Relaxed structures: MoCrB2

Films of MoCrB2 with (110) faces were cut to different thicknesses. Each has the bulk's composition, and bare surfaces. The in-plane lattice was held at the bulk's, and all atoms relaxed.

The (110) surface of MoCrB2 (I41md), 4.3 Å film, relaxed in PBE (VASP) (doubtful):
16
Lattice="8.494 0.0006 0 -1.0813 4.1467 0 0 0 16.2143" pbc="T T F"
B 0.775 2.43 6.761
B 5.022 2.431 6.762
B 1.868 3.77 6.806
B 6.116 3.77 6.805
Mo 0.794 0.232 7.15
Mo 5.041 0.232 7.153
Cr 2.894 1.863 7.158
Cr 7.141 1.863 7.156
Mo 0.254 2.305 9.062
Mo 4.5 2.305 9.064
Cr 2.353 3.936 9.058
Cr 6.601 3.936 9.056
B 2.409 1.696 9.41
B 6.656 1.697 9.408
B 1.315 0.357 9.452
B 5.562 0.357 9.454

The (110) surface of MoCrB2 (I41md), 5.4 Å film, relaxed in PBE (VASP) (doubtful):
20
Lattice="8.494 0.0006 0 -1.0813 4.1467 0 0 0 17.2858" pbc="T T F"
B 0.936 2.466 6.481
B 5.996 3.758 6.544
Mo 0.77 0.223 6.594
Cr 7.158 1.858 6.724
B 5.175 2.45 7.387
B 1.743 3.765 7.397
Mo 5.077 0.2 7.623
Cr 2.803 1.847 7.678
B 1.561 0.407 8.643
B 6.422 1.675 8.643
Mo 0.234 2.275 8.643
Cr 6.607 3.937 8.643
Cr 2.266 3.904 9.608
Mo 4.528 2.304 9.662
B 5.712 0.389 9.899
B 2.278 1.712 9.889
Cr 7.154 1.874 10.562
Mo 0.78 0.182 10.692
B 5.986 3.796 10.742
B 0.94 2.451 10.805

The (110) surface of MoCrB2 (I41md), 6.4 Å film, relaxed in PBE (VASP) (doubtful):
24
Lattice="8.494 0.0006 0 -1.0813 4.1467 0 0 0 18.3572" pbc="T T F"
B 0.888 2.456 6.53
Mo 0.763 0.224 6.642
B 6.019 3.774 6.568
Cr 7.157 1.872 6.762
B 5.103 2.439 7.181
B 1.755 3.76 7.334
Mo 5.076 0.23 7.56
Cr 2.836 1.84 7.649
B 1.543 0.385 8.682
B 6.489 1.69 8.698
Mo 0.247 2.296 8.726
Cr 6.602 3.918 8.725
Mo 4.494 2.296 9.631
Cr 2.355 3.918 9.632
B 5.79 0.386 9.675
B 2.242 1.69 9.659
Cr 7.083 1.84 10.709
Mo 0.829 0.23 10.798
B 6.001 3.76 11.023
B 0.856 2.439 11.176
Cr 2.91 1.872 11.596
Mo 5.01 0.224 11.715
B 5.135 2.456 11.828
B 1.772 3.773 11.789
